Computed properties of In3Ti3AlAs7 (R3m)

In3Ti3AlAs7 was modelled from In3Ga3AlSb7 (R3m; itself made from InSb by substitution) by replacing Sb by As, then replacing Ga by Ti.

The geometry is from PBEsol (our DFT code, 420 eV cutoff) under symmetry constraints. Values from the machine-learned potential MACE-MPA-0 follow a separate relaxation.

Computing times, on virtual CPUs of a shared Intel Xeon server
Method | k-points | One run
PBEsol (our DFT code) | 9×9×9 | 2.4 min on 12 CPUs
HSE06 (our DFT code) | 5×5×5 | 3.6 min on 16 CPUs
MACE-MPA-0 | n/a | under 1 s on 1 CPU
One run is the wall time to compute the 14-atom cell from scratch, at fixed geometry with those k-points, plus any analysis of its bands, orbitals and charges, which differs between methods.

An atom moved by 1.0 Å as the cell relaxed, so its bonds may not be those that it was built with. Bulk In3Ti3AlAs7 was computed with parallel spins. At its relaxed geometry under PBEsol, one antiparallel start ends within 15 meV per magnetic atom, so the true order is left open.

Property | PBEsol | MACE-MPA-0
Formation energy (eV/atom) | −0.219 | −0.248
Spin moment per atom (μB) | 0.11 | n/a
Volume per atom (Å³) | 23.87 | 25.49
Bulk modulus (GPa) | n/a | 49

It has no band gap in PBEsol, and the states at the Fermi level are mainly Ti d. In Quantum ESPRESSO, PBEsol converged to another spin state. r2SCAN in our DFT code has no result, as it relaxes the crystal to another structure. The hybrid HISS in our DFT code has no result, as its electronic state failed the program's own checks.

At 0 K, MACE-MPA-0 finds it unstable, with imaginary vibration in a supercell of 56 atoms (down to 51i cm⁻¹).

The crystal is trigonal (R3m). Its primitive cell in POSCAR format:
In3Ti3AlAs7
1.0
-4.223 0 0
2.1115 -3.6572 0
2.1115 1.2191 21.6342
Al Ti In As
1 3 3 7
Direct
0.9758 0.9879 0.9637
0.5783 0.2892 0.8675
0.1795 0.5897 0.7692
0.856 0.428 0.284
0.7348 0.8674 0.6022
0.2913 0.1456 0.4369
0.416 0.708 0.124
0.8983 0.9491 0.8474
0.4968 0.2484 0.7453
0.099 0.5495 0.6485
0.6531 0.8266 0.4797
0.2083 0.1041 0.3124
0.7811 0.3906 0.1717
0.3316 0.6658 0.9975